Relaxed structures: Li2TaSbO6

Hydrostatic pressure was applied to Li2TaSbO6. The atoms and the lattice relaxed at each pressure.

Li2TaSbO6 (P4/m), at 3 GPa, relaxed in PBE (Quantum ESPRESSO):
{"group": "P4/m", "cell": {"a": 5.374, "c": 3.926}, "sites": [["Li", "2f", 0, 0.5, 0.5], ["O", "1b", 0, 0, 0.5], ["O", "1d", 0.5, 0.5, 0.5], ["O", "4j", 0.1755, 0.3244, 0], ["Sb", "1c", 0.5, 0.5, 0], ["Ta", "1a", 0, 0, 0]]}

Li2TaSbO6 (P4/m), at 6 GPa, relaxed in PBE (Quantum ESPRESSO):
{"group": "P4/m", "cell": {"a": 5.339, "c": 3.908}, "sites": [["Li", "2f", 0, 0.5, 0.5], ["O", "1b", 0, 0, 0.5], ["O", "1d", 0.5, 0.5, 0.5], ["O", "4j", 0.1735, 0.3267, 0], ["Sb", "1c", 0.5, 0.5, 0], ["Ta", "1a", 0, 0, 0]]}

Li2TaSbO6 (P4/m), at 12 GPa, relaxed in PBE (Quantum ESPRESSO):
{"group": "P4/m", "cell": {"a": 5.276, "c": 3.877}, "sites": [["Li", "2f", 0, 0.5, 0.5], ["O", "1b", 0, 0, 0.5], ["O", "1d", 0.5, 0.5, 0.5], ["O", "4j", 0.1701, 0.3306, 0], ["Sb", "1c", 0.5, 0.5, 0], ["Ta", "1a", 0, 0, 0]]}
